Orthorhombic Na2MnAlF7 from first principles

The starting structure is that of Na2NiAlF7 (Imma), with Ni replaced by Mn.

VASP relaxed the atoms and the lattice in PBE+U, with PBE PAW potentials (F, Na_pv, Al, Mn_pv), a 520 eV cutoff, Gaussian smearing of 0.05 eV, U = 3.9 eV on Mn d and 4×4×4 k-points along the computed cell's own vectors. r2SCAN was run once at that geometry, with no U, from the same starting spins. The spins are collinear and spin–orbit coupling is left out, so no moment has an orbital part. An atom's moment is the part within a sphere round it, so the atoms' moments needn't add up to the cell's. In a test, such moments on V to Ni lay typically 0.2 to 0.4 μB from measured ordered moments. In a test, a search of spin orders like the one below ended with antiparallel spins for three in four known antiferromagnets, and with parallel ones for seven in eight ferromagnets.

Computing times, on virtual CPUs of a shared Intel Xeon server
Method | k-points | Work | Runs | Total CPU time
PBE+U (VASP) | 4×4×4 | 1 cell of 22 atoms, relaxed | 5 | 1.8 h
r2SCAN (VASP) | 4×4×4 | 1 cell of 22 atoms, fixed geometry | 1 | 66 min
A total includes any relaxation, mostly from another method's geometry, and further runs for band edges, spin states, other properties or references, whose cells and meshes can differ.

The PBE+U formation energy is against the pure elements, each relaxed by the same method but with no U on Mn. It includes the fitted corrections of Wang et al. (2021) that the Materials Project uses: −0.462 eV for each F and −1.668 eV for each Mn. In a test on known compounds, such values lay typically 0.05 eV per atom from measured enthalpies, and over 0.18 in one case of ten. It doesn't show whether the crystal is stable against other compounds.

The crystal is orthorhombic (Imma). Its 22-atom cell in JSON:
{"lattice_angstrom": [[-3.6586, 5.2382, 3.7789], [3.6586, -5.2382, 3.7789], [3.6586, 5.2382, -3.7789]], "species": ["F", "F", "F", "F", "F", "F", "F", "F", "F", "F", "F", "F", "F", "F", "Na", "Na", "Na", "Na", "Al", "Al", "Mn", "Mn"], "fractional": [[0.55, 0.2584, 0.9293], [0.1709, 0.3793, 0.4293], [0.6395, 0.8895, 0.75], [0.143, 0.7214, 0.4215], [0.55, 0.6207, 0.2916], [0.2001, 0.2786, 0.9215], [0.3605, 0.1105, 0.25], [0.857, 0.2786, 0.5785], [0.7999, 0.7214, 0.0785], [0.45, 0.3793, 0.7084], [0.1709, 0.7416, 0.7916], [0.45, 0.7416, 0.0707], [0.8291, 0.6207, 0.5707], [0.8291, 0.2584, 0.2084], [0.0, 0.0, 0.5], [0.0, 0.5, 0.0], [0.0, 0.0, 0.0], [0.5, 0.0, 0.5], [0.5, 0.5, 0.0], [0.0, 0.5, 0.5], [0.5, 0.0, 0.0], [0.5, 0.5, 0.5]]}

Spin moments in μB, in the same order of atoms:
PBE+U: 0.02 −0.02 0.00 0.00 −0.02 0.00 0.00 0.00 0.00 −0.02 0.02 0.02 −0.02 0.02 0.00 0.00 0.00 0.00 0.00 0.00 4.67 −4.67
r2SCAN: 0.03 −0.03 0.00 0.00 −0.03 0.00 0.00 0.00 0.00 −0.03 0.03 0.03 −0.03 0.03 0.00 0.00 0.00 0.00 0.00 0.00 4.62 −4.62

Property | Method and value
Net spin moment of the 22-atom cell | PBE+U gives 0.00 μB, r2SCAN gives 0.00 μB
Formation energy | PBE+U gives −3.336 eV/atom
Volume | PBE+U gives 13.17 Å³ per atom

In PBE+U the state given has antiparallel spins that cancel, and a gap at the computed k-points. Its spins started with sizes of 5 μB on Mn. The crystal was first relaxed from a start with parallel spins, and one other pattern of signs was then tried at that geometry. That lay 5 meV per atom of Mn below the first state, so it was relaxed in its turn and is the one given. The first had parallel spins, with a net moment of 10.00 μB for this cell. So small a difference leaves the true order open. The relaxation kept the symmetry of the atoms and their starting spins. Any distortions of under 0.02 Å were then averaged out.